Relaxed structures: SnCdSTe

In SnCdSTe, every Cd atom was replaced by Mg, Hg or Pb. Each began in the structure of SnCdSTe, and the atoms and the lattice relaxed within its symmetry.

SnCdSTe (Pmn21), unstable to distortion according to a learned potential, relaxed in rev-vdW-DF2 (VASP):
{"group": "Pmn2_1", "cell": {"a": 4.279, "b": 11.895, "c": 4.83}, "sites": [["Cd", "2a", 0, 0.5531, 0.9566], ["S", "2a", 0, 0.3779, 0.6682], ["Sn", "2a", 0, 0.8809, 0.165], ["Te", "2a", 0, 0.1271, 0.2102]]}

SnCdSTe (Pmn21), unstable to distortion according to a learned potential, relaxed in LDA (SIESTA):
{"group": "Pmn2_1", "cell": {"a": 4.203, "b": 11.4, "c": 4.763}, "sites": [["Cd", "2a", 0, 0.5506, 0.9519], ["S", "2a", 0, 0.3735, 0.6551], ["Sn", "2a", 0, 0.8752, 0.219], ["Te", "2a", 0, 0.1309, 0.174]]}

SnMgSTe (Pmn21), unstable to distortion according to a learned potential, relaxed in rev-vdW-DF2 (VASP):
{"group": "Pmn2_1", "cell": {"a": 4.231, "b": 10.088, "c": 5.036}, "sites": [["Mg", "2a", 0, 0.4431, 0.125], ["S", "2a", 0, 0.4264, 0.6265], ["Sn", "2a", 0, 0.842, 0.0887], ["Te", "2a", 0, 0.1409, 0.1597]]}

SnMgSTe (Pmn21), unstable to distortion according to a learned potential, relaxed in LDA (SIESTA):
{"group": "Pmn2_1", "cell": {"a": 4.134, "b": 9.932, "c": 4.991}, "sites": [["Mg", "2a", 0, 0.439, 0.1235], ["S", "2a", 0, 0.4214, 0.6252], ["Sn", "2a", 0, 0.8368, 0.0935], ["Te", "2a", 0, 0.1394, 0.1577]]}

SnHgSTe (Pmn21), unstable to distortion according to a learned potential, relaxed in rev-vdW-DF2 (VASP):
{"group": "Pmn2_1", "cell": {"a": 4.259, "b": 11.821, "c": 4.882}, "sites": [["Hg", "2a", 0, 0.546, 0.9558], ["S", "2a", 0, 0.3708, 0.6602], ["Sn", "2a", 0, 0.8787, 0.1655], ["Te", "2a", 0, 0.1272, 0.2185]]}

SnHgSTe (Pmn21), unstable to distortion according to a learned potential, relaxed in LDA (SIESTA):
{"group": "Pmn2_1", "cell": {"a": 4.195, "b": 11.324, "c": 4.748}, "sites": [["Hg", "2a", 0, 0.5451, 0.9447], ["S", "2a", 0, 0.3661, 0.6431], ["Sn", "2a", 0, 0.8713, 0.2285], ["Te", "2a", 0, 0.1296, 0.1838]]}

SnPbSTe (Pmn21), unstable to distortion according to a learned potential, relaxed in LDA (SIESTA):
{"group": "Pmn2_1", "cell": {"a": 4.275, "b": 11.703, "c": 4.39}, "sites": [["Pb", "2a", 0, 0.6181, 0.7741], ["S", "2a", 0, 0.3886, 0.7267], ["Sn", "2a", 0, 0.8591, 0.2559], ["Te", "2a", 0, 0.1123, 0.2433]]}

SnPbSTe (Pmn21), held on the lattice of SnCdSTe, relaxed in rev-vdW-DF2 (VASP):
{"group": "Pmn2_1", "cell": {"a": 4.279, "b": 11.896, "c": 4.829}, "sites": [["Pb", "2a", 0, 0.6165, 0.7807], ["S", "2a", 0, 0.3936, 0.6732], ["Sn", "2a", 0, 0.8692, 0.249], ["Te", "2a", 0, 0.1167, 0.2971]]}

SnPbSTe (Pmn21), held on the lattice of SnCdSTe, relaxed in LDA (SIESTA):
{"group": "Pmn2_1", "cell": {"a": 4.202, "b": 11.399, "c": 4.764}, "sites": [["Pb", "2a", 0, 0.6188, 0.7745], ["S", "2a", 0, 0.386, 0.6843], ["Sn", "2a", 0, 0.8615, 0.2548], ["Te", "2a", 0, 0.1186, 0.2864]]}
